Relaxed structures: Cu4LiAl

A uniaxial stress strained Cu4LiAl along [001]. Positive strain is tensile. Indices refer to the conventional cell of the ordered crystal (C2/m). The atoms and the rest of the lattice relaxed, so that the only stress is the imposed one.

Cu4LiAl (C2/m), relaxed in r2SCAN (our DFT code):
{"group": "C2/m", "cell": {"a": 8.157, "b": 3.565, "c": 5.244, "beta": 108.63}, "sites": [["Al", "2c", 0, 0, 0.5], ["Cu", "4i", 0.1663, 0.5, 0.8354], ["Cu", "4i", 0.1694, 0.5, 0.3322], ["Li", "2a", 0, 0, 0]]}

Cu4LiAl (C2/m), relaxed in vdW-DF2 (VASP):
{"group": "C2/m", "cell": {"a": 8.506, "b": 3.643, "c": 5.542, "beta": 108.99}, "sites": [["Al", "2c", 0, 0, 0.5], ["Cu", "4i", 0.163, 0.5, 0.8353], ["Cu", "4i", 0.1685, 0.5, 0.3305], ["Li", "2a", 0, 0, 0]]}

Cu4LiAl (C2/m), relaxed in HSE06 (our DFT code):
{"group": "C2/m", "cell": {"a": 8.434, "b": 3.483, "c": 5.428, "beta": 109.25}, "sites": [["Al", "2c", 0, 0, 0.5], ["Cu", "4i", 0.1654, 0.5, 0.8349], ["Cu", "4i", 0.1691, 0.5, 0.3332], ["Li", "2a", 0, 0, 0]]}

Cu4LiAl (C2/m), relaxed in HISS (our DFT code) (doubtful: it relaxed to a cell whose proportions differ from the given one's by over 8%):
{"group": "C2/m", "cell": {"a": 8.559, "b": 3.339, "c": 5.552, "beta": 108.9}, "sites": [["Al", "2c", 0, 0, 0.5], ["Cu", "4i", 0.1654, 0.5, 0.8349], ["Cu", "4i", 0.1692, 0.5, 0.3332], ["Li", "2a", 0, 0, 0]]}

Cu4LiAl (C2/m), -1% uniaxial strain along [001], relaxed in r2SCAN (our DFT code):
{"group": "C2/m", "cell": {"a": 8.13, "b": 3.597, "c": 5.192, "beta": 108.48}, "sites": [["Al", "2c", 0, 0, 0.5], ["Cu", "4i", 0.1662, 0.5, 0.8351], ["Cu", "4i", 0.1693, 0.5, 0.3322], ["Li", "2a", 0, 0, 0]]}

Cu4LiAl (C2/m), -1% uniaxial strain along [001], relaxed in PBEsol (our DFT code):
{"group": "C2/m", "cell": {"a": 8.098, "b": 3.595, "c": 5.16, "beta": 108.53}, "sites": [["Al", "2c", 0, 0, 0.5], ["Cu", "4i", 0.1664, 0.5, 0.8356], ["Cu", "4i", 0.1693, 0.5, 0.3319], ["Li", "2a", 0, 0, 0]]}

Cu4LiAl (C2/m), -1% uniaxial strain along [001], relaxed in vdW-DF2 (VASP):
{"group": "C2/m", "cell": {"a": 8.473, "b": 3.676, "c": 5.485, "beta": 108.72}, "sites": [["Al", "2c", 0, 0, 0.5], ["Cu", "4i", 0.1629, 0.5, 0.835], ["Cu", "4i", 0.1686, 0.5, 0.3307], ["Li", "2a", 0, 0, 0]]}

Cu4LiAl (C2/m), -1% uniaxial strain along [001], relaxed in HSE06 (our DFT code):
{"group": "C2/m", "cell": {"a": 8.366, "b": 3.54, "c": 5.364, "beta": 108.98}, "sites": [["Al", "2c", 0, 0, 0.5], ["Cu", "4i", 0.1655, 0.5, 0.8346], ["Cu", "4i", 0.169, 0.5, 0.3334], ["Li", "2a", 0, 0, 0]]}

Cu4LiAl (C2/m), -1% uniaxial strain along [001], relaxed in HISS (our DFT code) (doubtful: it relaxed to a cell whose proportions differ from the given one's by over 8%):
{"group": "C2/m", "cell": {"a": 8.542, "b": 3.365, "c": 5.497, "beta": 108.73}, "sites": [["Al", "2c", 0, 0, 0.5], ["Cu", "4i", 0.1652, 0.5, 0.8349], ["Cu", "4i", 0.1692, 0.5, 0.3331], ["Li", "2a", 0, 0, 0]]}

Cu4LiAl (C2/m), +1% uniaxial strain along [001], relaxed in r2SCAN (our DFT code):
{"group": "C2/m", "cell": {"a": 8.196, "b": 3.529, "c": 5.297, "beta": 108.87}, "sites": [["Al", "2c", 0, 0, 0.5], ["Cu", "4i", 0.1663, 0.5, 0.8357], ["Cu", "4i", 0.1695, 0.5, 0.3321], ["Li", "2a", 0, 0, 0]]}

Cu4LiAl (C2/m), +1% uniaxial strain along [001], relaxed in PBEsol (our DFT code):
{"group": "C2/m", "cell": {"a": 8.152, "b": 3.533, "c": 5.264, "beta": 108.9}, "sites": [["Al", "2c", 0, 0, 0.5], ["Cu", "4i", 0.1664, 0.5, 0.8362], ["Cu", "4i", 0.1695, 0.5, 0.3316], ["Li", "2a", 0, 0, 0]]}

Cu4LiAl (C2/m), +1% uniaxial strain along [001], relaxed in vdW-DF2 (VASP):
{"group": "C2/m", "cell": {"a": 8.539, "b": 3.61, "c": 5.596, "beta": 109.24}, "sites": [["Al", "2c", 0, 0, 0.5], ["Cu", "4i", 0.163, 0.5, 0.8355], ["Cu", "4i", 0.1685, 0.5, 0.3303], ["Li", "2a", 0, 0, 0]]}

Cu4LiAl (C2/m), +1% uniaxial strain along [001], relaxed in HSE06 (our DFT code):
{"group": "C2/m", "cell": {"a": 8.473, "b": 3.442, "c": 5.473, "beta": 109.26}, "sites": [["Al", "2c", 0, 0, 0.5], ["Cu", "4i", 0.1653, 0.5, 0.8351], ["Cu", "4i", 0.1691, 0.5, 0.333], ["Li", "2a", 0, 0, 0]]}

Cu4LiAl (C2/m), +1% uniaxial strain along [001], relaxed in HISS (our DFT code) (doubtful: it relaxed to a cell whose proportions differ from the given one's by over 8%):
{"group": "C2/m", "cell": {"a": 8.578, "b": 3.311, "c": 5.608, "beta": 109.03}, "sites": [["Al", "2c", 0, 0, 0.5], ["Cu", "4i", 0.1656, 0.5, 0.8348], ["Cu", "4i", 0.1693, 0.5, 0.3332], ["Li", "2a", 0, 0, 0]]}

Cu4LiAl (C2/m), +2% uniaxial strain along [001], relaxed in r2SCAN (our DFT code):
{"group": "C2/m", "cell": {"a": 8.299, "b": 3.458, "c": 5.349, "beta": 109.29}, "sites": [["Al", "2c", 0, 0, 0.5], ["Cu", "4i", 0.1661, 0.5, 0.8364], ["Cu", "4i", 0.1696, 0.5, 0.3316], ["Li", "2a", 0, 0, 0]]}

Cu4LiAl (C2/m), +2% uniaxial strain along [001], relaxed in PBEsol (our DFT code):
{"group": "C2/m", "cell": {"a": 8.194, "b": 3.494, "c": 5.316, "beta": 109.15}, "sites": [["Al", "2c", 0, 0, 0.5], ["Cu", "4i", 0.1663, 0.5, 0.8366], ["Cu", "4i", 0.1696, 0.5, 0.3313], ["Li", "2a", 0, 0, 0]]}

Cu4LiAl (C2/m), +2% uniaxial strain along [001], relaxed in vdW-DF2 (VASP):
{"group": "C2/m", "cell": {"a": 8.608, "b": 3.553, "c": 5.652, "beta": 109.44}, "sites": [["Al", "2c", 0, 0, 0.5], ["Cu", "4i", 0.163, 0.5, 0.8358], ["Cu", "4i", 0.1683, 0.5, 0.3301], ["Li", "2a", 0, 0, 0]]}

Cu4LiAl (C2/m), +2% uniaxial strain along [001], relaxed in HSE06 (our DFT code):
{"group": "C2/m", "cell": {"a": 8.549, "b": 3.364, "c": 5.527, "beta": 108.89}, "sites": [["Al", "2c", 0, 0, 0.5], ["Cu", "4i", 0.1651, 0.5, 0.8355], ["Cu", "4i", 0.1692, 0.5, 0.3322], ["Li", "2a", 0, 0, 0]]}

Cu4LiAl (C2/m), +2% uniaxial strain along [001], relaxed in HISS (our DFT code) (doubtful: it relaxed to a cell whose proportions differ from the given one's by over 8%):
{"group": "C2/m", "cell": {"a": 8.597, "b": 3.274, "c": 5.664, "beta": 108.88}, "sites": [["Al", "2c", 0, 0, 0.5], ["Cu", "4i", 0.1656, 0.5, 0.8349], ["Cu", "4i", 0.1695, 0.5, 0.3332], ["Li", "2a", 0, 0, 0]]}

Cu4LiAl (C2/m), +2% uniaxial strain along [001], other dimensions held, relaxed in r2SCAN (our DFT code):
{"group": "C2/m", "cell": {"a": 8.174, "b": 3.565, "c": 5.349, "beta": 108.98}, "sites": [["Al", "2c", 0, 0, 0.5], ["Cu", "4i", 0.1665, 0.5, 0.8352], ["Cu", "4i", 0.1698, 0.5, 0.3327], ["Li", "2a", 0, 0, 0]]}

Cu4LiAl (C2/m), +2% uniaxial strain along [001], other dimensions held, relaxed in PBEsol (our DFT code):
{"group": "C2/m", "cell": {"a": 8.138, "b": 3.565, "c": 5.316, "beta": 109.03}, "sites": [["Al", "2c", 0, 0, 0.5], ["Cu", "4i", 0.1666, 0.5, 0.8359], ["Cu", "4i", 0.1698, 0.5, 0.3321], ["Li", "2a", 0, 0, 0]]}

Cu4LiAl (C2/m), +2% uniaxial strain along [001], other dimensions held, relaxed in vdW-DF2 (VASP):
{"group": "C2/m", "cell": {"a": 8.524, "b": 3.644, "c": 5.652, "beta": 109.34}, "sites": [["Al", "2c", 0, 0, 0.5], ["Cu", "4i", 0.1631, 0.5, 0.8351], ["Cu", "4i", 0.1689, 0.5, 0.3307], ["Li", "2a", 0, 0, 0]]}

Cu4LiAl (C2/m), +2% uniaxial strain along [001], other dimensions held, relaxed in HSE06 (our DFT code):
{"group": "C2/m", "cell": {"a": 8.438, "b": 3.493, "c": 5.527, "beta": 109.54}, "sites": [["Al", "2c", 0, 0, 0.5], ["Cu", "4i", 0.1659, 0.5, 0.8345], ["Cu", "4i", 0.1694, 0.5, 0.3341], ["Li", "2a", 0, 0, 0]]}

Cu4LiAl (C2/m), +2% uniaxial strain along [001], other dimensions held, relaxed in HISS (our DFT code) (doubtful: it relaxed to a cell whose proportions differ from the given one's by over 8%):
{"group": "C2/m", "cell": {"a": 8.58, "b": 3.338, "c": 5.664, "beta": 109.28}, "sites": [["Al", "2c", 0, 0, 0.5], ["Cu", "4i", 0.1661, 0.5, 0.8342], ["Cu", "4i", 0.1696, 0.5, 0.3344], ["Li", "2a", 0, 0, 0]]}
